Relaxed structures: AgPS3

Films of AgPS3 with (110) faces were cut to different thicknesses. Each has the bulk's composition, and bare surfaces. The in-plane lattice was held at the bulk's, and all atoms relaxed.

AgPS3 (C2/m), relaxed in PBE (VASP):
{"group": "C2/m", "cell": {"a": 10.942, "b": 7.292, "c": 7.746, "beta": 125.23}, "sites": [["Ag", "4g", 0, 0.2517, 0], ["P", "4i", 0.1435, 0.5, 0.7066], ["S", "4h", 0, 0.2859, 0.5], ["S", "4i", 0.1665, 0, 0.2779], ["S", "4i", 0.1666, 0.5, 0.9849]]}

The (110) surface of AgPS3 (C2/m), 5.7 Å film, relaxed in PBE (VASP):
10
Lattice="6.5747 0 0 -2.8563 6.7947 0 0 0 16.7683" pbc="T T F"
S 4.042 5.288 6.67
S 3.055 0.46 7.018
S 0.423 3.794 7.118
P -0.755 5.536 7.533
Ag 5.529 0.197 7.755
Ag 3.576 2.016 9.013
P 0.429 3.472 9.235
S -0.748 5.213 9.65
S -0.524 1.752 9.75
S 2.207 3.72 10.098

The (110) surface of AgPS3 (C2/m), 11.3 Å film, relaxed in PBE (VASP):
20
Lattice="6.5747 0 0 -2.8563 6.7947 0 0 0 22.4184" pbc="T T F"
S 4.083 5.137 6.499
S 0.406 3.622 7.152
S 2.957 0.313 7.471
P -0.845 5.304 7.603
Ag 2.559 6.648 7.624
P 0.315 3.184 9.239
S -0.421 1.347 9.625
S -1.089 4.733 9.659
Ag 3.471 1.396 9.803
S 2.08 3.619 10.111
S 2.982 0.806 12.307
Ag 1.592 3.03 12.616
S -1.091 3.079 12.793
S 3.295 6.487 12.759
P 4.748 1.241 13.18
Ag -0.353 4.572 14.794
P 3.051 5.916 14.815
S 2.106 4.113 14.947
S 4.657 0.803 15.266
S -1.876 6.084 15.919

The (110) surface of AgPS3 (C2/m), 17.0 Å film, relaxed in PBE (VASP):
30
Lattice="6.5747 0 0 -2.8563 6.7947 0 0 0 28.0684" pbc="T T F"
S 3.938 5.074 6.628
S 0.304 3.585 7.18
S 2.84 0.271 7.442
P -0.944 5.264 7.655
Ag 2.438 6.631 7.751
P 0.284 3.165 9.272
S -0.434 1.331 9.702
Ag 3.476 1.391 9.735
S -1.096 4.723 9.728
S 2.062 3.587 10.121
S 2.986 0.688 12.201
Ag 1.529 2.818 12.578
S 3.215 6.241 12.809
S -1.063 2.855 13.129
P 4.682 1.015 13.237
P 2.911 5.624 14.831
S 2.082 3.783 14.94
S 4.379 0.398 15.259
Ag -0.51 3.82 15.49
S -1.967 5.951 15.868
S -1.043 3.051 17.947
S 2.115 1.915 18.341
Ag 4.118 5.247 18.333
S 1.453 5.307 18.367
P 0.735 3.473 18.797
Ag 5.155 0.008 20.317
P 1.963 1.375 20.413
S -1.821 6.368 20.626
S 0.715 3.053 20.888
S 3.656 1.564 21.441

The (110) surface of AgPS3 (C2/m), 22.6 Å film, relaxed in PBE (VASP):
40
Lattice="6.5747 0 0 -2.8563 6.7947 0 0 0 33.7185" pbc="T T F"
S 3.99 5.085 6.599
S 0.356 3.596 7.16
S 2.891 0.28 7.419
P -0.895 5.274 7.631
Ag 2.491 6.64 7.723
P 0.327 3.175 9.251
S -0.394 1.341 9.678
Ag 3.514 1.401 9.711
S -1.055 4.732 9.702
S 2.101 3.596 10.108
S 3.016 0.688 12.17
Ag 1.557 2.819 12.563
S 3.257 6.261 12.81
S -1.046 2.867 13.091
P 4.706 1.025 13.213
P 2.917 5.639 14.826
S 2.08 3.803 14.931
S 4.387 0.417 15.234
Ag -0.482 3.873 15.44
S -1.993 5.938 15.917
S -1.032 2.913 17.802
Ag 4.032 4.978 18.278
S 2.019 1.639 18.484
S 1.471 5.048 18.787
P 0.633 3.212 18.892
P 1.7 1.031 20.506
S -1.978 5.984 20.627
S 0.293 2.59 20.909
Ag 1.993 6.032 21.155
S 3.391 1.368 21.548
S 1.449 5.255 23.611
S 0.226 0.715 24.04
Ag 2.892 0.655 24.007
S 4.605 4.119 24.016
P 3.223 5.676 24.467
Ag 1.059 2.211 25.995
P 4.445 3.577 26.088
S 3.516 1.776 26.299
S 3.194 5.255 26.558
S -0.44 3.766 27.12
